Relaxed structures: PtSn4

In PtSn4, a fraction x of the Pt atoms was replaced by Pd. Every composition used one cell of 10 atoms with 2 of these sites, and the atoms and the lattice relaxed.

PdPtSn8 (C222), relaxed in r2SCAN (VASP):
{"group": "C222", "cell": {"a": 6.473, "b": 11.601, "c": 6.423}, "sites": [["Pd", "2b", 0, 0.5, 0], ["Pt", "2d", 0, 0, 0.5], ["Sn", "8l", 0.1711, 0.1261, 0.1668], ["Sn", "8l", 0.1712, 0.3734, 0.6671]]}

PdPtSn8 (C222), relaxed in PBEsol (VASP):
{"group": "C222", "cell": {"a": 6.427, "b": 11.479, "c": 6.381}, "sites": [["Pd", "2b", 0, 0.5, 0], ["Pt", "2d", 0, 0, 0.5], ["Sn", "8l", 0.1687, 0.3733, 0.6683], ["Sn", "8l", 0.1693, 0.1262, 0.1674]]}
